Crystal record: MnCrC2O6 (R-3)

This crystal was modelled from MnFeC2O6 (R-3; itself made from FeCO3 by substitution) by replacing Fe by Cr.

We optimised the atoms and lattice with plane-wave PBE in VASP, keeping the symmetry. For comparison we relaxed it with the machine-learned potential PET-OMat-S.

Computing times, on virtual CPUs of a shared server
Method | k-points | One run
PBE (VASP) | 9×9×9 | 3.5 min on 16 CPUs
PET-OMat-S | n/a | under 1 s on 1 CPU
One run is the wall time to compute the 10-atom cell from scratch, at fixed geometry with those k-points, plus any analysis of its bands, orbitals and charges, which differs between methods.

A machine-learned potential finds that this structure, once disturbed, distorts and gains at least 10 meV per atom. The density of states is a broadened average over interpolated bands, and can be 20% or more from the value at the Fermi level itself. PBE often misses the gap of magnetic compounds like this one. The formation energy's elemental references include diamond-cubic C and antiferromagnetic fcc Mn. Bulk MnCrC2O6 was computed with one antiparallel order, which can lower its symmetry. At its relaxed geometry under PBE, the parallel order ends about 55 meV per magnetic atom higher, and no other order was tried.

data_MnCrC2O6
_symmetry_space_group_name_H-M 'R-3'
_symmetry_Int_Tables_number 148
_cell_length_a 4.756
_cell_length_b 4.756
_cell_length_c 15.626
_cell_angle_alpha 90
_cell_angle_beta 90
_cell_angle_gamma 120
loop_
_atom_site_label
_atom_site_fract_x
_atom_site_fract_y
_atom_site_fract_z
C1 0 0 0.2484
O1 0.3976 0.0547 0.0847
Mn1 0 0 0
Cr1 0 0 0.5

Property | Method and value
Formation energy (eV/atom) | PBE gives −1.414
Spin moment per atom (μB) | PBE gives 0.10
Volume per atom (Å³) | PBE gives 10.20, PET-OMat-S gives 10.61
Density of states at E_F (states/eV per atom) | PBE gives 0.34

It has no band gap in PBE, and the states at the Fermi level are mainly Cr d.

At 0 K, PET-OMat-S finds it unstable, with imaginary vibration at the zone centre (down to 211i cm⁻¹).